Relaxed structures: Zn3CdS2SeTe

Biaxial strain was applied to Zn3CdS2SeTe in the (001) plane. Positive strain is tensile. Indices refer to the conventional cell of the ordered crystal (Cm). The atoms and the rest of the lattice relaxed, so that the only stress is the imposed one.

Zn3CdS2SeTe (Cm), +0.5% biaxial strain in the (001) plane, relaxed in r2SCAN (VASP):
{"group": "Cm", "cell": {"a": 13.454, "b": 8.162, "c": 9.709, "beta": 133.78}, "sites": [["Cd", "2a", 0.0107, 0, 0.9858], ["Cd", "2a", 0.0783, 0.5, 0.6668], ["S", "2a", 0.1861, 0.5, 0.0135], ["S", "2a", 0.2014, 0, 0.996], ["S", "4b", 0.4338, 0.2638, 0.4978], ["Se", "2a", 0.2656, 0.5, 0.6484], ["Se", "2a", 0.2728, 0, 0.664], ["Te", "4b", 0.0176, 0.2547, 0.1748], ["Zn", "2a", 0.0001, 0.5, 0.9912], ["Zn", "2a", 0.0826, 0, 0.6623], ["Zn", "4b", 0.2659, 0.2498, 0.5112], ["Zn", "4b", 0.3192, 0.2544, 0.1689]]}

Zn3CdS2SeTe (Cm), +0.5% biaxial strain in the (001) plane, relaxed in PBEsol (VASP):
{"group": "Cm", "cell": {"a": 13.367, "b": 8.105, "c": 9.644, "beta": 133.81}, "sites": [["Cd", "2a", 0.0108, 0, 0.9858], ["Cd", "2a", 0.0785, 0.5, 0.667], ["S", "2a", 0.1864, 0.5, 0.0132], ["S", "2a", 0.2019, 0, 0.9969], ["S", "4b", 0.4343, 0.2634, 0.4984], ["Se", "2a", 0.2652, 0.5, 0.6481], ["Se", "2a", 0.2716, 0, 0.6631], ["Te", "4b", 0.0173, 0.255, 0.1743], ["Zn", "2a", 0.0822, 0, 0.6632], ["Zn", "2a", 0.4999, 0, 0.9897], ["Zn", "4b", 0.266, 0.2493, 0.511], ["Zn", "4b", 0.3194, 0.2544, 0.1696]]}

Zn3CdS2SeTe (Cm), +1% biaxial strain in the (001) plane, relaxed in r2SCAN (VASP):
{"group": "Cm", "cell": {"a": 13.521, "b": 8.203, "c": 9.711, "beta": 134.05}, "sites": [["Cd", "2a", 0.0115, 0, 0.987], ["Cd", "2a", 0.0786, 0.5, 0.6664], ["S", "2a", 0.1864, 0.5, 0.0143], ["S", "2a", 0.2017, 0, 0.9973], ["S", "4b", 0.4341, 0.2638, 0.4989], ["Se", "2a", 0.2653, 0.5, 0.6479], ["Se", "2a", 0.2719, 0, 0.6623], ["Te", "4b", 0.0166, 0.2551, 0.1732], ["Zn", "2a", 0.0001, 0.5, 0.9905], ["Zn", "2a", 0.0828, 0, 0.6627], ["Zn", "4b", 0.2658, 0.2501, 0.511], ["Zn", "4b", 0.3197, 0.2546, 0.1693]]}

Zn3CdS2SeTe (Cm), +1% biaxial strain in the (001) plane, relaxed in PBEsol (VASP):
{"group": "Cm", "cell": {"a": 13.433, "b": 8.146, "c": 9.648, "beta": 134.1}, "sites": [["Cd", "2a", 0.4209, 0.5, 0.3332], ["Cd", "2a", 0.4886, 0, 0.0136], ["S", "2a", 0.2977, 0, 0.0017], ["S", "2a", 0.3135, 0.5, 0.986], ["S", "4b", 0.0653, 0.2634, 0.5003], ["Se", "2a", 0.2293, 0, 0.3384], ["Se", "2a", 0.2352, 0.5, 0.3531], ["Te", "4b", 0.4838, 0.2551, 0.8274], ["Zn", "2a", 0, 0, 0.0106], ["Zn", "2a", 0.4175, 0, 0.3363], ["Zn", "4b", 0.1802, 0.2546, 0.8299], ["Zn", "4b", 0.2341, 0.2493, 0.4892]]}

Zn3CdS2SeTe (Cm), +1.5% biaxial strain in the (001) plane, relaxed in r2SCAN (VASP):
{"group": "Cm", "cell": {"a": 13.588, "b": 8.244, "c": 9.716, "beta": 134.34}, "sites": [["Cd", "2a", 0.4208, 0.5, 0.3337], ["Cd", "2a", 0.4881, 0, 0.0128], ["S", "2a", 0.298, 0, 0.0013], ["S", "2a", 0.3132, 0.5, 0.9847], ["S", "4b", 0.0656, 0.2637, 0.4998], ["Se", "2a", 0.2289, 0, 0.3389], ["Se", "2a", 0.2354, 0.5, 0.3536], ["Te", "4b", 0.4845, 0.2551, 0.8287], ["Zn", "2a", 0.4171, 0, 0.3367], ["Zn", "2a", 0.4995, 0.5, 0.0096], ["Zn", "4b", 0.1796, 0.2547, 0.8299], ["Zn", "4b", 0.2345, 0.2499, 0.4894]]}

Zn3CdS2SeTe (Cm), +1.5% biaxial strain in the (001) plane, relaxed in PBEsol (VASP):
{"group": "Cm", "cell": {"a": 13.5, "b": 8.186, "c": 9.651, "beta": 134.38}, "sites": [["Cd", "2a", 0.0249, 0.5, 0.013], ["Cd", "2a", 0.4129, 0, 0.3332], ["S", "2a", 0.1719, 0, 0.9851], ["S", "2a", 0.2029, 0.5, 0.0003], ["S", "4b", 0.4342, 0.2633, 0.4991], ["Se", "2a", 0.1098, 0, 0.3399], ["Se", "2a", 0.1185, 0.5, 0.3543], ["Te", "4b", 0.3443, 0.2551, 0.8291], ["Zn", "2a", 0.0109, 0, 0.0108], ["Zn", "2a", 0.4186, 0.5, 0.3358], ["Zn", "4b", 0.1497, 0.2452, 0.8294], ["Zn", "4b", 0.2553, 0.2494, 0.4895]]}

Zn3CdS2SeTe (Cm), +1.5% biaxial strain in the (001) plane, other dimensions held, relaxed in r2SCAN (VASP):
{"group": "Cm", "cell": {"a": 13.588, "b": 8.244, "c": 9.775, "beta": 133.93}, "sites": [["Cd", "2a", 0.0111, 0, 0.9876], ["Cd", "2a", 0.0787, 0.5, 0.6664], ["S", "2a", 0.1867, 0.5, 0.0139], ["S", "2a", 0.2007, 0, 0.9965], ["S", "4b", 0.4336, 0.2634, 0.4981], ["Se", "2a", 0.2662, 0.5, 0.6491], ["Se", "2a", 0.2721, 0, 0.663], ["Te", "4b", 0.0175, 0.2557, 0.1738], ["Zn", "2a", 0.0002, 0.5, 0.9899], ["Zn", "2a", 0.0812, 0, 0.6621], ["Zn", "4b", 0.2655, 0.2502, 0.5112], ["Zn", "4b", 0.3203, 0.2544, 0.1693]]}

Zn3CdS2SeTe (Cm), +1.5% biaxial strain in the (001) plane, other dimensions held, relaxed in PBEsol (VASP):
{"group": "Cm", "cell": {"a": 13.5, "b": 8.186, "c": 9.711, "beta": 133.95}, "sites": [["Cd", "2a", 0.4213, 0.5, 0.3337], ["Cd", "2a", 0.4892, 0, 0.013], ["S", "2a", 0.2987, 0, 0.0023], ["S", "2a", 0.3135, 0.5, 0.9867], ["S", "4b", 0.0657, 0.2633, 0.5012], ["Se", "2a", 0.2286, 0, 0.3377], ["Se", "2a", 0.2344, 0.5, 0.3518], ["Te", "4b", 0.4829, 0.2557, 0.8265], ["Zn", "2a", 0.4179, 0, 0.3361], ["Zn", "2a", 0.4999, 0.5, 0.0109], ["Zn", "4b", 0.18, 0.2546, 0.8303], ["Zn", "4b", 0.2343, 0.2496, 0.4892]]}
